Relaxed structures: MoTlOF2

The O and F atoms of MoTlOF2 were arranged in different patterns on the sites that they share. All patterns used one cell of 10 atoms with 6 of these sites, and the atoms and the lattice relaxed.

MoTlOF2 (P4/mmm), P4/mmm order, spin-polarized, relaxed in PBEsol (VASP):
{"group": "P4/mmm", "cell": {"a": 4.304, "c": 3.841}, "sites": [["F", "2e", 0, 0.5, 0.5], ["Mo", "1d", 0.5, 0.5, 0.5], ["O", "1c", 0.5, 0.5, 0], ["Tl", "1a", 0, 0, 0]]}

MoTlOF2 (P4/mmm), Pmmm order, relaxed in PBEsol (VASP):
{"group": "P4/mmm", "cell": {"a": 4.304, "c": 3.841}, "sites": [["F", "2e", 0, 0.5, 0.5], ["Mo", "1d", 0.5, 0.5, 0.5], ["O", "1c", 0.5, 0.5, 0], ["Tl", "1a", 0, 0, 0]]}
